Relaxed structures: ZnSnN2

In ZnSnN2, every Zn atom was replaced by Ni, Cd or Hg. Each began in the structure of ZnSnN2, and the atoms and the lattice relaxed within its symmetry.

ZnSnN2 (I-42d), relaxed in r2SCAN (VASP):
{"group": "I-42d", "cell": {"a": 4.751, "c": 9.584}, "sites": [["N", "8d", 0.2468, 0.75, 0.125], ["Sn", "4b", 0, 0, 0.5], ["Zn", "4a", 0, 0, 0]]}

ZnSnN2 (I-42d), relaxed in PBEsol (GPAW):
{"group": "I-42d", "cell": {"a": 4.728, "c": 9.553}, "sites": [["N", "8d", 0.2449, 0.75, 0.125], ["Sn", "4b", 0, 0, 0.5], ["Zn", "4a", 0, 0, 0]]}

ZnSnN2 (I-42d), relaxed in optB88-vdW (VASP):
{"group": "I-42d", "cell": {"a": 4.795, "c": 9.674}, "sites": [["N", "8d", 0.2445, 0.75, 0.125], ["Sn", "4b", 0, 0, 0.5], ["Zn", "4a", 0, 0, 0]]}

ZnSnN2 (I-42d), relaxed in MS-B86bl (VASP):
{"group": "I-42d", "cell": {"a": 4.788, "c": 9.634}, "sites": [["N", "8d", 0.246, 0.75, 0.125], ["Sn", "4b", 0, 0, 0.5], ["Zn", "4a", 0, 0, 0]]}

ZnSnN2 (I-42d), relaxed in vdW-DF-C09 (SIESTA):
{"group": "I-42d", "cell": {"a": 4.763, "c": 9.65}, "sites": [["N", "8d", 0.241, 0.75, 0.125], ["Sn", "4b", 0, 0, 0.5], ["Zn", "4a", 0, 0, 0]]}

NiSnN2 (I-42d), relaxed in PBEsol (GPAW):
{"group": "I-42d", "cell": {"a": 4.608, "c": 9.49}, "sites": [["N", "8d", 0.2139, 0.75, 0.125], ["Ni", "4a", 0, 0, 0], ["Sn", "4b", 0, 0, 0.5]]}

NiSnN2 (I-42d), relaxed in vdW-DF-C09 (SIESTA):
{"group": "I-42d", "cell": {"a": 4.647, "c": 9.579}, "sites": [["N", "8d", 0.2053, 0.75, 0.125], ["Ni", "4a", 0, 0, 0], ["Sn", "4b", 0, 0, 0.5]]}

CdSnN2 (I-42d), relaxed in r2SCAN (VASP):
{"group": "I-42d", "cell": {"a": 5.09, "c": 9.691}, "sites": [["Cd", "4a", 0, 0, 0], ["N", "8d", 0.2151, 0.75, 0.625], ["Sn", "4b", 0, 0, 0.5]]}

CdSnN2 (I-42d), relaxed in PBEsol (GPAW):
{"group": "I-42d", "cell": {"a": 5.038, "c": 9.683}, "sites": [["Cd", "4a", 0, 0, 0], ["N", "8d", 0.2192, 0.75, 0.625], ["Sn", "4b", 0, 0, 0.5]]}

CdSnN2 (I-42d), relaxed in vdW-DF-C09 (SIESTA):
{"group": "I-42d", "cell": {"a": 5.094, "c": 9.738}, "sites": [["Cd", "4a", 0, 0, 0], ["N", "8d", 0.2228, 0.75, 0.625], ["Sn", "4b", 0, 0, 0.5]]}

HgSnN2 (I-42d), relaxed in r2SCAN (VASP):
{"group": "I-42d", "cell": {"a": 5.152, "c": 9.764}, "sites": [["Hg", "4a", 0, 0, 0], ["N", "8d", 0.2064, 0.75, 0.625], ["Sn", "4b", 0, 0, 0.5]]}

HgSnN2 (I-42d), relaxed in PBEsol (GPAW):
{"group": "I-42d", "cell": {"a": 5.114, "c": 9.749}, "sites": [["Hg", "4a", 0, 0, 0], ["N", "8d", 0.2097, 0.75, 0.625], ["Sn", "4b", 0, 0, 0.5]]}

HgSnN2 (I-42d), relaxed in optB88-vdW (VASP):
{"group": "I-42d", "cell": {"a": 5.198, "c": 9.866}, "sites": [["Hg", "4a", 0, 0, 0], ["N", "8d", 0.2087, 0.75, 0.625], ["Sn", "4b", 0, 0, 0.5]]}

HgSnN2 (I-42d), relaxed in MS-B86bl (VASP):
{"group": "I-42d", "cell": {"a": 5.172, "c": 9.857}, "sites": [["Hg", "4a", 0, 0, 0], ["N", "8d", 0.2093, 0.75, 0.625], ["Sn", "4b", 0, 0, 0.5]]}

HgSnN2 (I-42d), relaxed in vdW-DF-C09 (SIESTA):
{"group": "I-42d", "cell": {"a": 5.161, "c": 9.759}, "sites": [["Hg", "4a", 0, 0, 0], ["N", "8d", 0.2148, 0.75, 0.625], ["Sn", "4b", 0, 0, 0.5]]}
